Relaxed structures: BaPd2As2

Films of BaPd2As2 with (100) faces were cut to different thicknesses. Each has the bulk's composition, and bare surfaces. Indices refer to the conventional cell of the ordered crystal (I4/mmm). The in-plane lattice was held at the bulk's, and all atoms relaxed.

BaPd2As2 (I4/mmm), relaxed in PBE (GPAW):
{"group": "I4/mmm", "cell": {"a": 4.53, "c": 10.666}, "sites": [["As", "4e", 0, 0, 0.3682], ["Ba", "2a", 0, 0, 0], ["Pd", "4d", 0, 0.5, 0.25]]}

The (100) surface of BaPd2As2 (I4/mmm), 4.5 Å film, relaxed in PBE (GPAW):
10
Lattice="10.6656 0 0 0 4.5298 0 0 0 15.262" pbc="T T F"
Ba 5.333 2.265 6.417
As 1.359 2.265 6.457
As 9.307 2.265 6.457
Pd 2.378 0 6.854
Pd 8.288 0 6.854
Pd 2.955 2.265 8.408
Pd 7.711 2.265 8.408
Ba 0 0 8.845
As 3.974 0 8.805
As 6.691 0 8.805

The (100) surface of BaPd2As2 (I4/mmm), 6.8 Å film, relaxed in PBE (GPAW):
15
Lattice="10.6656 0 0 0 4.5298 0 0 0 17.524" pbc="T T F"
As 1.383 2.265 6.427
As 9.282 2.265 6.427
Ba 5.333 2.265 6.489
Pd 2.459 0 6.754
Pd 8.207 0 6.754
Ba 0 0 8.762
As 3.915 0 8.762
As 6.751 0 8.762
Pd 2.68 2.265 8.762
Pd 7.986 2.265 8.762
Pd 2.459 0 10.77
Pd 8.207 0 10.77
Ba 5.333 2.265 11.035
As 1.383 2.265 11.097
As 9.282 2.265 11.097

The (100) surface of BaPd2As2 (I4/mmm), 9.0 Å film, relaxed in PBE (GPAW):
20
Lattice="10.6656 0 0 0 4.5298 0 0 0 19.7859" pbc="T T F"
As 1.356 2.265 6.341
As 9.309 2.265 6.341
Ba 5.333 2.265 6.485
Pd 2.377 0 6.754
Pd 8.288 0 6.754
Pd 2.736 2.265 8.484
Pd 7.93 2.265 8.484
Ba 0 0 8.845
As 3.862 0 8.808
As 6.804 0 8.808
Ba 5.333 2.265 10.941
As 1.471 2.265 10.978
As 9.194 2.265 10.978
Pd 2.597 0 11.302
Pd 8.069 0 11.302
Pd 2.955 2.265 13.032
Pd 7.71 2.265 13.032
Ba 0 0 13.301
As 3.977 0 13.445
As 6.689 0 13.445
